Relaxed structures: LiZnN

The Li and Zn atoms of LiZnN were arranged in different patterns on the sites that they share. All patterns used one cell of 12 atoms with 8 of these sites, and the atoms and the lattice relaxed.

LiZnN (F-43m), relaxed in revPBE+D3(BJ) (Quantum ESPRESSO):
{"group": "F-43m", "cell": {"a": 4.816}, "sites": [["Li", "4c", 0.25, 0.25, 0.25], ["N", "4a", 0, 0, 0], ["Zn", "4d", 0.25, 0.25, 0.75]]}

LiZnN (P42/mmc), relaxed in PBE (VASP):
{"group": "P4_2/mmc", "cell": {"a": 3.493, "c": 4.991}, "sites": [["Li", "2f", 0.5, 0.5, 0.25], ["N", "2c", 0, 0.5, 0], ["Zn", "2e", 0, 0, 0.25]]}

LiZnN (P-43m), relaxed in PBE (VASP):
{"group": "P-43m", "cell": {"a": 4.995}, "sites": [["Li", "1b", 0.5, 0.5, 0.5], ["Li", "3c", 0, 0.5, 0.5], ["N", "4e", 0.2483, 0.2483, 0.7517], ["Zn", "1a", 0, 0, 0], ["Zn", "3d", 0, 0, 0.5]]}

LiZnN (P-43m), relaxed in revPBE+D3(BJ) (Quantum ESPRESSO):
{"group": "P-43m", "cell": {"a": 4.88}, "sites": [["Li", "1b", 0.5, 0.5, 0.5], ["Li", "3c", 0, 0.5, 0.5], ["N", "4e", 0.2516, 0.2516, 0.7483], ["Zn", "1a", 0, 0, 0], ["Zn", "3d", 0, 0, 0.5]]}

LiZnN (P4/nmm), relaxed in PBE (VASP):
{"group": "P4/nmm", "origin": 2, "cell": {"a": 3.553, "c": 5.004}, "sites": [["Li", "2b", 0.25, 0.75, 0.5], ["N", "2c", 0.25, 0.25, 0.2456], ["Zn", "2a", 0.25, 0.75, 0]]}
